Relaxed structures: Ta2NbC3

Films of Ta2NbC3 with (001) faces were cut to different thicknesses. Each has the bulk's composition, and bare surfaces. The in-plane lattice was held at the bulk's, and all atoms relaxed.

The (001) surface of Ta2NbC3 (I4/mmm), 6.7 Å film, relaxed in PBEsol (VASP):
6
Lattice="3.1423 0 0 0 3.1423 0 0 0 17.4953" pbc="T T F"
C 1.571 1.571 6.434
Ta 0 0 6.674
C 0 0 8.748
Nb 1.571 1.571 8.748
Ta 0 0 10.822
C 1.571 1.571 11.061

The (001) surface of Ta2NbC3 (I4/mmm), 13.3 Å film, relaxed in PBEsol (VASP):
12
Lattice="3.1423 0 0 0 3.1423 0 0 0 24.1682" pbc="T T F"
C 1.571 1.571 6.459
Ta 0 0 6.661
C 0 0 8.725
Nb 1.571 1.571 8.784
Ta 0 0 10.935
C 1.571 1.571 11.005
C 0 0 13.163
Ta 1.571 1.571 13.233
Nb 0 0 15.385
C 1.571 1.571 15.443
Ta 1.571 1.571 17.508
C 0 0 17.709

The (001) surface of Ta2NbC3 (I4/mmm), 20.0 Å film, relaxed in PBEsol (VASP):
18
Lattice="3.1423 0 0 0 3.1423 0 0 0 30.8412" pbc="T T F"
C 1.571 1.571 6.457
Ta 0 0 6.657
C 0 0 8.725
Nb 1.571 1.571 8.782
Ta 0 0 10.942
C 1.571 1.571 11
C 0 0 13.168
Ta 1.571 1.571 13.237
Nb 0 0 15.421
C 1.571 1.571 15.421
Ta 1.571 1.571 17.604
C 0 0 17.673
C 1.571 1.571 19.841
Ta 0 0 19.899
C 0 0 22.116
Nb 1.571 1.571 22.059
Ta 0 0 24.184
C 1.571 1.571 24.384
